Cubic TiPdPb from first principles

The starting structure is a calculated one from the Alexandria database (agm002191299).

We optimised the atoms and lattice with plane-wave HSE06 in our DFT code, keeping the symmetry. We then ran G0W0@LDA (ABINIT) on the result. For comparison we relaxed it with r2SCAN (our DFT code).

Computing times, on virtual CPUs of a shared AMD EPYC server
Method | k-points | One run
HSE06 (our DFT code) | 9×9×9 | 27 s on 4 CPUs
r2SCAN (our DFT code) | 9×9×9 | 22 s on 1 CPU
GLLB-SC (GPAW) | 9×9×9 | not given
TASK (GPAW) | 9×9×9 | not given
SOGGA11-X (VASP) | 4×4×4 | not given
G0W0@LDA (ABINIT) | 4×4×4 | not given
QSGW (VASP) | 4×4×4 | not given
RPA@r2SCAN (VASP) | n/a | not given
PBEsol+DMFT (w2dynamics) | 16×16×16 | not given
One run is the wall time to compute the 3-atom cell from scratch, at fixed geometry with those k-points, plus any analysis of its bands, orbitals and charges, which differs between methods. Semilocal runs correct the energies, forces and stresses of SOGGA11-X (VASP) for a coarse k-mesh, and a single run's time leaves them out. The RPA's time for a cell covers about twenty starts of its program, on the primitive cell and several k-meshes, which count as one run. DMFT's k-points and times are for primitive cells, which can have fewer atoms, and one run covers its bands and all the iterations of its loop.

The G0W0@LDA gap is rough, as its k-mesh is coarse. Spin-orbit coupling is left out of the properties listed below, though the crystal holds Pb.

data_TiPdPb
_symmetry_space_group_name_H-M 'F-43m'
_symmetry_Int_Tables_number 216
_cell_length_a 6.242
_cell_length_b 6.242
_cell_length_c 6.242
_cell_angle_alpha 90
_cell_angle_beta 90
_cell_angle_gamma 90
loop_
_atom_site_label
_atom_site_fract_x
_atom_site_fract_y
_atom_site_fract_z
Ti1 0 0 0
Pd1 0.25 0.25 0.25
Pb1 0 0 0.5

At 0 K, PBEsol in the program VASP finds no imaginary vibration at the zone centre. The RPA's numerical error is about 5 meV per atom in a crystal with a clear gap and 15 in one without, or at times three times that, so it doesn't resolve smaller differences. In RPA@r2SCAN (VASP), at the HSE06 geometry, this crystal's formation energy from the elements is −0.382 eV/atom.

Band gap (eV): HSE06 gives 0.60, G0W0@LDA gives 0.51, r2SCAN gives 0.44
Formation energy (eV/atom): HSE06 gives −0.438, r2SCAN gives −0.395
Volume per atom (Å³): HSE06 gives 20.27, r2SCAN gives 20.52
Bulk modulus (GPa): HSE06 gives 124, r2SCAN gives 119
Harmonic-mean electron mass (m_e): r2SCAN gives 0.908

In HSE06 the gap is indirect. QSGW tends to overestimate gaps. The self-consistent QSGW in the program VASP gives a band gap of 0.61 eV. SOGGA11-X typically makes a semiconductor's gap 1.6 eV too wide. The hybrid SOGGA11-X in the program VASP disagrees on the band gap, giving 1.79 eV. The force field EAM disagrees on the volume per atom, giving 23.65 Å³. Dynamical mean-field theory (PBEsol+DMFT in w2dynamics; U = 5.1 eV and J = 0.7 eV on Pd d; U = 3.7 eV and J = 0.57 eV on Ti d) describes the paramagnet at 600 K. Such results depend on U and J, and a gap is typically 0.6 eV off. The paramagnet is an insulator, whose states are 73% Ti and Pd d just below the gap and 95% just above. It has a gap of about 0.3 eV and no large unscreened d moment.